Relaxed structures: BaSrHf2O6

In BaSrHf2O6, every Ba atom was replaced by Ca, Sn or Pb. Each began in the structure of BaSrHf2O6, and the atoms and the lattice relaxed within its symmetry.

BaSrHf2O6 (P4/mmm), unstable to distortion according to a learned potential, relaxed in PBEsol (GPAW):
{"group": "P4/mmm", "cell": {"a": 4.141, "c": 8.282}, "sites": [["Ba", "1a", 0, 0, 0], ["Hf", "2h", 0.5, 0.5, 0.2529], ["O", "1c", 0.5, 0.5, 0], ["O", "1d", 0.5, 0.5, 0.5], ["O", "4i", 0, 0.5, 0.2561], ["Sr", "1b", 0, 0, 0.5]]}

SnSrHf2O6 (P4/mmm), unstable to distortion according to a learned potential, relaxed in PBEsol (GPAW):
{"group": "P4/mmm", "cell": {"a": 4.113, "c": 8.23}, "sites": [["Hf", "2h", 0.5, 0.5, 0.2501], ["O", "1c", 0.5, 0.5, 0], ["O", "1d", 0.5, 0.5, 0.5], ["O", "4i", 0, 0.5, 0.2549], ["Sn", "1a", 0, 0, 0], ["Sr", "1b", 0, 0, 0.5]]}

PbSrHf2O6 (P4/mmm), unstable to distortion according to a learned potential, relaxed in PBEsol (GPAW):
{"group": "P4/mmm", "cell": {"a": 4.119, "c": 8.241}, "sites": [["Hf", "2h", 0.5, 0.5, 0.2507], ["O", "1c", 0.5, 0.5, 0], ["O", "1d", 0.5, 0.5, 0.5], ["O", "4i", 0, 0.5, 0.2556], ["Pb", "1a", 0, 0, 0], ["Sr", "1b", 0, 0, 0.5]]}

PbSrHf2O6 (P4/mmm), held on the lattice of BaSrHf2O6, relaxed in PBEsol (GPAW):
{"group": "P4/mmm", "cell": {"a": 4.141, "c": 8.282}, "sites": [["Hf", "2h", 0.5, 0.5, 0.2507], ["O", "1c", 0.5, 0.5, 0], ["O", "1d", 0.5, 0.5, 0.5], ["O", "4i", 0, 0.5, 0.2554], ["Pb", "1a", 0, 0, 0], ["Sr", "1b", 0, 0, 0.5]]}
